Relaxed structures: Hf2NbVN4

Films of Hf2NbVN4 with (010) faces were cut to different thicknesses. Each has the bulk's composition, and bare surfaces. Indices refer to the conventional cell of the ordered crystal (Cm). The in-plane lattice was held at the bulk's, and all atoms relaxed.

Hf2NbVN4 (Cm), relaxed in r2SCAN+rVV10:
{"group": "Cm", "cell": {"a": 10.265, "b": 3.115, "c": 5.511, "beta": 100.95}, "sites": [["Hf", "2a", 0.1183, 0, 0.3621], ["Hf", "2a", 0.3799, 0.5, 0.6412], ["N", "2a", 0.0026, 0, 0.997], ["N", "2a", 0.2453, 0, 0.7371], ["N", "2a", 0.2464, 0.5, 0.2597], ["N", "2a", 0.4992, 0, 0.503], ["Nb", "2a", 0.3561, 0, 0.1106], ["V", "2a", 0.1522, 0.5, 0.8893]]}

The (010) surface of Hf2NbVN4 (Cm), 4.7 Å film, relaxed in r2SCAN:
24
Lattice="5.5266 -0.0154 0 -1.9401 10.1095 0 0 0 16.1036" pbc="T T F"
Hf 2.708 3.846 6.487
N -0.96 5.016 6.545
Hf 0.757 6.216 6.51
N 2.763 7.588 6.546
N 2.959 0.13 6.601
N 0.879 2.583 6.57
Nb 4.631 1.454 6.733
V -1.187 8.527 6.837
Hf 1.857 1.21 8.052
N 3.542 2.712 8.052
V -0.091 3.64 8.052
N 1.761 5.041 8.052
Nb 3.679 6.345 8.052
N 0.05 7.449 8.052
Hf 1.723 8.893 8.052
N -1.906 10.089 8.052
V -1.187 8.527 9.267
Nb 4.631 1.454 9.37
N 2.959 0.13 9.502
N 0.879 2.583 9.534
Hf 2.708 3.846 9.617
N -0.96 5.016 9.559
Hf 0.757 6.216 9.593
N 2.763 7.588 9.557

The (010) surface of Hf2NbVN4 (Cm), 4.7 Å film, relaxed in PBEsol:
24
Lattice="5.4577 0.0003 0 -1.8875 10.0504 0 0 0 16.1036" pbc="T T F"
Hf 2.682 3.824 6.512
N -0.928 4.993 6.543
Hf 0.793 6.198 6.529
N 2.807 7.587 6.543
N 2.858 0.093 6.574
N 0.837 2.571 6.576
Nb 4.541 1.391 6.721
V -1.084 8.566 6.831
Hf 1.809 1.223 8.052
N 3.543 2.664 8.052
V -0.088 3.641 8.052
N 1.758 5.018 8.052
Nb 3.668 6.309 8.052
N 0.029 7.451 8.052
Hf 1.734 8.824 8.052
N -1.862 10.009 8.052
V -1.084 8.566 9.273
Nb 4.541 1.391 9.382
N 2.858 0.093 9.529
N 0.837 2.571 9.528
Hf 2.682 3.824 9.591
N -0.928 4.993 9.561
Hf 0.793 6.198 9.574
N 2.807 7.587 9.561

The (010) surface of Hf2NbVN4 (Cm), 4.7 Å film, relaxed in r2SCAN+rVV10:
24
Lattice="5.5097 -0.0119 0 -1.9279 10.0825 0 0 0 16.1036" pbc="T T F"
Hf 2.703 3.835 6.485
N -0.95 5.004 6.549
Hf 0.769 6.205 6.51
N 2.766 7.574 6.544
N 2.932 0.12 6.598
N 0.872 2.576 6.57
Nb 4.612 1.446 6.729
V -1.166 8.519 6.835
Hf 1.846 1.21 8.052
N 3.533 2.702 8.052
V -0.092 3.634 8.052
N 1.762 5.03 8.052
Nb 3.676 6.332 8.052
N 0.054 7.434 8.052
Hf 1.724 8.867 8.052
N -1.897 10.059 8.052
V -1.166 8.519 9.269
Nb 4.612 1.446 9.374
N 2.932 0.12 9.506
N 0.872 2.576 9.534
Hf 2.703 3.835 9.619
N -0.95 5.004 9.555
Hf 0.769 6.205 9.594
N 2.766 7.574 9.559

The (010) surface of Hf2NbVN4 (Cm), 6.2 Å film, relaxed in r2SCAN:
32
Lattice="5.5266 -0.0154 0 -1.9401 10.1095 0 0 0 17.6554" pbc="T T F"
Hf 2.887 3.817 6.41
N 0.953 2.695 6.505
Nb 4.79 1.637 6.627
Hf 0.929 6.176 6.638
N 2.732 7.521 6.643
N 0.457 9.84 6.577
N -0.92 5.062 6.694
V -1.098 8.719 7.019
Hf 1.819 1.256 7.848
Hf 1.725 8.883 7.922
N 3.522 2.636 8.029
V -0.123 3.677 8.012
N 0.042 7.473 8.048
N 3.572 10.052 7.954
N 1.783 5.05 8.068
Nb 3.681 6.366 8.177
Nb 4.651 1.312 9.478
N 2.753 -0.004 9.587
N 1.012 2.418 9.608
N 2.552 7.691 9.626
V -1.093 8.732 9.643
Hf 2.695 3.828 9.733
N 4.542 4.997 9.702
Hf 0.849 6.311 9.807
V -0.128 3.665 10.636
N 0.05 0.007 10.962
Hf 1.899 1.121 11.018
N 3.702 2.467 11.013
Nb 3.82 6.692 11.028
N 1.427 4.785 11.079
N -0.017 7.75 11.15
Hf 1.917 8.872 11.245

The (010) surface of Hf2NbVN4 (Cm), 6.2 Å film, relaxed in PBEsol:
32
Lattice="5.4577 0.0003 0 -1.8875 10.0504 0 0 0 17.6554" pbc="T T F"
N 0.901 2.651 6.522
Hf 2.793 3.811 6.484
N 0.515 9.812 6.55
Hf 0.899 6.192 6.63
N 2.748 7.493 6.612
Nb 4.703 1.568 6.661
N -0.896 5.016 6.671
V -1.02 8.696 6.96
Hf 1.809 1.247 7.9
Hf 1.76 8.832 7.934
N 3.534 2.629 8.05
V -0.099 3.686 8.048
N -1.876 10.009 7.951
N 1.77 5.02 8.061
N 0.027 7.478 8.07
Nb 3.648 6.316 8.151
Nb 4.592 1.291 9.504
N 0.971 2.453 9.586
N 2.59 7.655 9.606
V -1.043 8.711 9.607
N 0.827 10.045 9.594
Hf 2.704 3.806 9.721
N -0.933 4.983 9.704
Hf 0.865 6.273 9.756
V -0.076 3.671 10.696
Hf 1.842 1.166 11.026
N 3.692 2.468 11.044
Nb 3.759 6.593 10.994
N -1.839 10.041 10.984
N 1.458 4.787 11.106
N -0.043 7.677 11.133
Hf 1.85 8.836 11.172

The (010) surface of Hf2NbVN4 (Cm), 6.2 Å film, relaxed in r2SCAN+rVV10:
32
Lattice="5.5097 -0.0119 0 -1.9279 10.0825 0 0 0 17.6554" pbc="T T F"
Hf 2.872 3.81 6.412
N 0.945 2.684 6.509
Nb 4.768 1.623 6.632
Hf 0.924 6.166 6.635
N 2.733 7.504 6.638
N 0.469 9.821 6.571
N -0.915 5.046 6.693
V -1.083 8.702 7.006
Hf 1.818 1.256 7.858
Hf 1.73 8.861 7.927
N 3.516 2.634 8.034
V -0.119 3.668 8.023
N 3.574 10.026 7.957
N 1.778 5.037 8.069
N 0.042 7.461 8.053
Nb 3.672 6.348 8.177
Nb 4.636 1.307 9.478
N 2.742 -0.004 9.586
N 1.006 2.42 9.603
N 2.552 7.675 9.622
V -1.083 8.709 9.632
Hf 2.694 3.819 9.728
N 4.538 4.985 9.698
Hf 0.854 6.297 9.797
V -0.119 3.661 10.649
N 0.048 0.005 10.962
Hf 1.888 1.124 11.021
N 3.697 2.463 11.018
Nb 3.804 6.664 11.024
N 1.433 4.78 11.085
N -0.019 7.726 11.147
Hf 1.908 8.851 11.244

The (010) surface of Hf2NbVN4 (Cm), 7.8 Å film, relaxed in r2SCAN:
40
Lattice="5.5266 -0.0154 0 -1.9401 10.1095 0 0 0 19.2072" pbc="T T F"
Hf 2.806 3.832 6.438
Hf 0.893 6.199 6.5
N 0.878 2.619 6.553
N -0.915 5.03 6.596
N 2.762 7.602 6.587
N 0.61 9.979 6.633
Nb 4.704 1.533 6.695
V -1.034 8.684 6.949
Hf 1.807 1.23 7.948
V -0.156 3.597 7.945
Nb 3.726 6.417 7.945
Hf 1.752 8.887 7.936
N 1.8 5.056 7.998
N 0.045 7.523 8.038
N -1.93 10.061 8.022
N 3.536 2.608 8.064
N 2.749 0.013 9.604
Nb 4.598 1.449 9.604
N 0.891 2.609 9.604
Hf 2.727 3.881 9.604
N -0.952 5.015 9.604
Hf 0.812 6.251 9.604
N 2.675 7.538 9.604
V -1.061 8.616 9.604
N 3.536 2.608 11.143
N 1.8 5.056 11.209
N 0.045 7.523 11.169
N -1.93 10.061 11.185
Hf 1.807 1.23 11.259
V -0.156 3.597 11.262
Nb 3.726 6.417 11.262
Hf 1.752 8.887 11.271
V -1.034 8.684 12.258
Nb 4.704 1.533 12.513
N -0.915 5.03 12.611
N 2.762 7.602 12.62
N 0.61 9.979 12.574
N 0.878 2.619 12.654
Hf 0.893 6.199 12.707
Hf 2.806 3.832 12.769

The (010) surface of Hf2NbVN4 (Cm), 7.8 Å film, relaxed in PBEsol:
40
Lattice="5.4577 0.0003 0 -1.8875 10.0504 0 0 0 19.2072" pbc="T T F"
N 0.832 2.587 6.547
Hf 2.733 3.816 6.475
Hf 0.893 6.217 6.536
N -0.888 4.989 6.574
N 2.782 7.58 6.58
N 0.679 9.968 6.611
Nb 4.583 1.464 6.713
V -0.979 8.694 6.937
V -0.155 3.601 7.936
Nb 3.703 6.363 7.947
Hf 1.785 1.254 7.964
N 1.786 5.024 8.004
Hf 1.763 8.835 7.954
N -1.869 10.021 8.033
N 3.531 2.603 8.06
N 0.037 7.507 8.055
Nb 4.547 1.389 9.604
N 0.86 2.604 9.604
Hf 2.713 3.846 9.604
N -0.908 4.974 9.604
Hf 0.838 6.217 9.604
N 2.713 7.505 9.604
V -0.962 8.517 9.604
N 0.808 10.044 9.604
N 3.531 2.603 11.147
Hf 1.785 1.254 11.243
N 1.786 5.024 11.203
N 0.037 7.507 11.153
N -1.869 10.021 11.174
V -0.155 3.601 11.271
Nb 3.703 6.363 11.26
Hf 1.763 8.835 11.253
V -0.979 8.694 12.27
Nb 4.583 1.464 12.494
N -0.888 4.989 12.633
N 2.782 7.58 12.627
N 0.679 9.968 12.596
N 0.832 2.587 12.66
Hf 2.733 3.816 12.732
Hf 0.893 6.217 12.672

The (010) surface of Hf2NbVN4 (Cm), 7.8 Å film, relaxed in r2SCAN+rVV10:
40
Lattice="5.5097 -0.0119 0 -1.9279 10.0825 0 0 0 19.2072" pbc="T T F"
Hf 2.791 3.823 6.439
Hf 0.893 6.193 6.5
N 0.872 2.611 6.554
N -0.91 5.014 6.599
N 2.761 7.586 6.586
N 0.626 9.964 6.631
Nb 4.68 1.522 6.697
V -1.024 8.666 6.944
V -0.156 3.591 7.949
Nb 3.72 6.4 7.949
Hf 1.753 8.864 7.942
Hf 1.801 1.233 7.953
N 1.796 5.044 8
N 0.049 7.507 8.043
N -1.914 10.033 8.027
N 3.527 2.604 8.065
N 2.735 0.008 9.604
Nb 4.585 1.437 9.604
N 0.889 2.603 9.604
Hf 2.721 3.869 9.604
N -0.943 4.998 9.604
Hf 0.816 6.235 9.604
N 2.676 7.519 9.604
V -1.04 8.585 9.604
N 3.527 2.604 11.142
N 1.796 5.044 11.208
N 0.049 7.507 11.164
N -1.914 10.033 11.181
Hf 1.801 1.233 11.255
V -0.156 3.591 11.258
Nb 3.72 6.4 11.259
Hf 1.753 8.864 11.265
V -1.024 8.666 12.264
Nb 4.68 1.522 12.51
N -0.91 5.014 12.609
N 2.761 7.586 12.622
N 0.626 9.964 12.576
N 0.872 2.611 12.653
Hf 0.893 6.193 12.708
Hf 2.791 3.823 12.768
